Relaxed structures: Sr2HfSnO6

Hydrostatic pressure was applied to Sr2HfSnO6. The atoms and the lattice relaxed at each pressure.

Sr2HfSnO6 (P4/mmm), unstable to distortion according to a learned potential, relaxed in PBEsol (VASP):
{"group": "P4/mmm", "cell": {"a": 4.089, "c": 8.121}, "sites": [["Hf", "1c", 0.5, 0.5, 0], ["O", "2e", 0, 0.5, 0.5], ["O", "2f", 0, 0.5, 0], ["O", "2h", 0.5, 0.5, 0.251], ["Sn", "1d", 0.5, 0.5, 0.5], ["Sr", "2g", 0, 0, 0.2525]]}

Sr2HfSnO6 (P4/mmm), at 2.5 GPa, relaxed in PBEsol (VASP):
{"group": "P4/mmm", "cell": {"a": 4.07, "c": 8.082}, "sites": [["Hf", "1c", 0.5, 0.5, 0], ["O", "2e", 0, 0.5, 0.5], ["O", "2f", 0, 0.5, 0], ["O", "2h", 0.5, 0.5, 0.251], ["Sn", "1d", 0.5, 0.5, 0.5], ["Sr", "2g", 0, 0, 0.2524]]}

Sr2HfSnO6 (P4/mmm), at 7.5 GPa, relaxed in PBEsol (VASP):
{"group": "P4/mmm", "cell": {"a": 4.033, "c": 8.013}, "sites": [["Hf", "1c", 0.5, 0.5, 0], ["O", "2e", 0, 0.5, 0.5], ["O", "2f", 0, 0.5, 0], ["O", "2h", 0.5, 0.5, 0.2512], ["Sn", "1d", 0.5, 0.5, 0.5], ["Sr", "2g", 0, 0, 0.2522]]}

Sr2HfSnO6 (P4/mmm), at 10 GPa, relaxed in PBEsol (VASP):
{"group": "P4/mmm", "cell": {"a": 4.017, "c": 7.981}, "sites": [["Hf", "1c", 0.5, 0.5, 0], ["O", "2e", 0, 0.5, 0.5], ["O", "2f", 0, 0.5, 0], ["O", "2h", 0.5, 0.5, 0.2512], ["Sn", "1d", 0.5, 0.5, 0.5], ["Sr", "2g", 0, 0, 0.2521]]}
